Computed properties of ScIn6GaN8 (P3m1)

The starting structure is that of InN (P6_3mc), with 1/8 of the In replaced by Ga and 1/8 of the In replaced by Sc in one ordered arrangement.

The geometry is from r2SCAN (our DFT code, 500 eV cutoff) under symmetry constraints. Single-point runs followed with the hybrid HSE06 (VASP).

Computing times, on virtual CPUs of a shared AMD EPYC server
Method | k-points | One run
r2SCAN (our DFT code) | 9×9×1 | 55 s on 1 CPU
r2SCAN+SOC (our DFT code) | 9×9×1 | 84 s on 2 CPUs
MGGAC (VASP) | 9×9×1 | not given
HISS (our DFT code) | 5×5×1 | 97 s on 1 CPU
HSE06 (VASP) | 5×5×1 | not given
One run is the wall time to compute the 16-atom cell from scratch, at fixed geometry with those k-points, plus any analysis of its bands, orbitals and charges, which differs between methods.

For the thermal conductivity, force constants were fitted to randomly displaced supercells, with k-meshes of their own, for the phonons' Boltzmann equation with three-phonon, four-phonon and isotope scattering. The crystal is perfect, ordered and at its 0 K volume, and conduction and scattering by electrons are left out. With r2SCAN or PBEsol, half of about 90 measured crystals came within a fifth and nine in ten within a factor of 2, not counting the softest and most anharmonic, for which no value is given. A random alloy can conduct several times less than an ordered one, and tens of times less if its masses differ widely. A learned potential lacks long-range dipole forces, and is typically 10 to 25% from DFT.

data_ScIn6GaN8
_symmetry_space_group_name_H-M 'P3m1'
_symmetry_Int_Tables_number 156
_cell_length_a 3.499
_cell_length_b 3.499
_cell_length_c 22.515
_cell_angle_alpha 90
_cell_angle_beta 90
_cell_angle_gamma 120
loop_
_atom_site_label
_atom_site_fract_x
_atom_site_fract_y
_atom_site_fract_z
N1 0.3333 0.6667 0.2211
N2 0 0 0.0928
N3 0.3333 0.6667 0.4689
N4 0 0 0.3497
N5 0.3333 0.6667 0.7272
N6 0 0 0.5978
N7 0.3333 0.6667 0.9643
N8 0 0 0.8368
Sc1 0.3333 0.6667 0.376
Ga1 0 0 0.751
In1 0.3333 0.6667 0.1249
In2 0 0 0.9965
In3 0 0 0.2533
In4 0.3333 0.6667 0.63
In5 0 0 0.5016
In6 0.3333 0.6667 0.8681

At 0 K, r2SCAN finds no imaginary vibration at the zone centre.

Property | Method and value
Band gap (eV) | r2SCAN gives 0.56, HSE06 gives 1.21
Formation energy (eV/atom) | r2SCAN gives −0.357
Volume per atom (Å³) | r2SCAN gives 14.92
Mean lattice thermal conductivity at 300 K (W/(m K)) | r2SCAN gives 44.0

In r2SCAN the gap is direct; the valence edge is mainly N p; the conduction edge is mainly In s and N s. The hybrid HISS in our DFT code disagrees on the band gap, giving 1.84 eV. Local-orbital PBEsol in the program CP2K disagrees on the band gap, giving 0.22 eV. The tight-binding model GFN1-xTB has no result, as it failed a test of convergence.